Orthorhombic Ba2Mn4PbGe3 from first principles

Ba2Mn4PbGe3 was built from BaMn2Ge2 (I4/mmm) by replacing 25% of the Ge by Pb in an ordered pattern.

How was it computed?
The geometry is from PBEsol (420 eV cutoff) under symmetry constraints. Values from r2SCAN follow a separate relaxation.

Computing times, on virtual CPUs of a shared AMD EPYC server
Method | k-points | One run
PBEsol | 6×6×6 | 4.3 min on 1 CPU
r2SCAN | 6×6×6 | 2.6 min on 2 CPUs
PBEsol+DMFT (w2dynamics) | 6×6×6 | not given
One run is the wall time to compute the 10-atom cell from scratch, at fixed geometry with those k-points, plus any analysis of its bands, orbitals and charges, which differs between methods. DMFT's k-points and times are for primitive cells, which can have fewer atoms, and one run covers its bands and all the iterations of its loop.

The formation energy's elemental references include antiferromagnetic fcc Mn. Bulk Ba2Mn4PbGe3 was computed with parallel spins. At its relaxed geometry under PBEsol, the lower of two antiparallel starts ends within 15 meV per magnetic atom, so the true order is left open.

Where are the atoms?
The crystal is orthorhombic (Amm2). Its primitive cell in extended XYZ format, in Å:
10
Lattice="4.14 4.14 0 4.1505 -4.1505 0 -2.07 -2.07 -6.1768" pbc="T T T"
Mn 2.08 -0.233 -3.163
Mn 2.071 -3.918 -3.163
Mn 0.233 -2.08 -3.163
Mn 3.918 -2.071 -3.163
Pb 2.07 2.07 -1.845
Ge 2.075 -2.075 -1.604
Ge 4.145 -0.005 -4.38
Ge 0 0 -4.345
Ba 2.07 2.07 -6.073
Ba 2.075 -2.075 -6.163

What does the calculation predict?
Property | Method and value
Formation energy (eV/atom) | PBEsol gives −0.133
Spin moment per atom (μB) | PBEsol gives 0.81, r2SCAN gives 1.60
Volume per atom (Å³) | PBEsol gives 21.23
Bulk modulus (GPa) | PBEsol gives 56

It has no band gap in PBEsol, and the states at the Fermi level are mainly Mn d. The hybrid HSE06 in a DFT program has no result, as it relaxes the crystal to another structure. The machine-learned potential MACE-MPA-0 has no result, as it relaxes the crystal to another structure. Dynamical mean-field theory (PBEsol+DMFT in w2dynamics; U = 6 eV and J = 0.76 eV on Mn d) describes the paramagnet at 600 K. Such results depend on U and J. The paramagnet is a bad metal, in which d electrons of Mn scatter too strongly to form quasiparticles, so it has no mass enhancement. It has unscreened d moments of up to 2.6 μB.

What is known of its stability?
At 0 K, PBEsol finds no imaginary vibration at the zone centre. Its PBEsol energy of mixing from BaMn2Ge2 and BaMn2Pb2 in the I4/mmm structure is +27 meV/atom.